Relaxed structures: CdSnCl4

In a sheet of CdSnCl4, every Cd atom was replaced by Ge or Hg. Each began in the structure of CdSnCl4, and the atoms and the in-plane lattice relaxed within its symmetry.

A sheet of CdSnCl4, relaxed in PBE (GPAW):
6
Lattice="0 7.1522 0 -4.0448 0 0 0 0 15.8751" pbc="T T F"
Cl 0 4.949 6.44
Cl -2.022 1.076 6.508
Cd 0 0 7.938
Sn -2.022 3.576 7.938
Cl 0 2.203 9.435
Cl -2.022 6.076 9.367

A sheet of GeSnCl4, unstable to distortion according to a learned potential, relaxed in PBE (GPAW):
6
Lattice="0 7.1244 0 -4.0755 0 0 0 0 15.8759" pbc="T T F"
Cl 0 4.887 6.419
Cl -2.038 1.076 6.477
Ge 0 0 7.938
Sn -2.038 3.562 7.938
Cl -2.038 6.049 9.399
Cl 0 2.237 9.457

A sheet of HgSnCl4, unstable to distortion according to a learned potential, relaxed in PBE (GPAW):
6
Lattice="0 7.2092 0 -4.1109 0 0 0 0 16.0318" pbc="T T F"
Cl 0 4.935 6.514
Cl -2.055 1.111 6.566
Hg 0 0 8.016
Sn -2.055 3.605 8.016
Cl 0 2.274 9.518
Cl -2.055 6.098 9.466

A sheet of GeSnCl4, held on the lattice of CdSnCl4, relaxed in PBE (GPAW):
6
Lattice="0 7.1543 0 -4.0412 0 0 0 0 15.8751" pbc="T T F"
Cl 0 4.917 6.413
Cl -2.021 1.089 6.473
Ge 0 0 7.938
Sn -2.021 3.577 7.938
Cl -2.021 6.065 9.402
Cl 0 2.238 9.462
